Relaxed structures: PtPdSi

Films of PtPdSi with (100) faces were cut to different thicknesses. Each has the bulk's composition, and bare surfaces. Indices refer to the conventional cell of the ordered crystal (I-4m2). On the cubic axes of the simpler crystal in which Pd and Pt aren't told apart, (100) is of the type {110}. The in-plane lattice was held at the bulk's, and all atoms relaxed.

The (100) surface of PtPdSi (I-4m2), 6.0 Å film, relaxed in PBEsol (VASP):
9
Lattice="4.0346 0 0 0 5.5887 0 0 0 17.0234" pbc="T T F"
Si 2.017 2.762 6.517
Pt 0 1.481 6.621
Pd 0 4.196 6.55
Pd 2.017 1.332 8.512
Pt 2.017 4.167 8.512
Si 0 5.566 8.512
Pt 0 1.481 10.403
Si 2.017 2.762 10.507
Pd 0 4.196 10.473

The (100) surface of PtPdSi (I-4m2), 8.0 Å film, relaxed in PBEsol (VASP):
12
Lattice="4.0346 0 0 0 5.5887 0 0 0 19.0352" pbc="T T F"
Si 2.017 2.767 6.496
Pd 0 4.193 6.531
Pt 0 1.48 6.626
Pt 2.017 4.179 8.505
Si 0 5.574 8.494
Pd 2.017 1.368 8.568
Pt 0 1.384 10.53
Si 2.017 2.78 10.541
Pd 0 4.162 10.468
Pt 2.017 4.275 12.409
Pd 2.017 1.398 12.504
Si 0 5.561 12.539
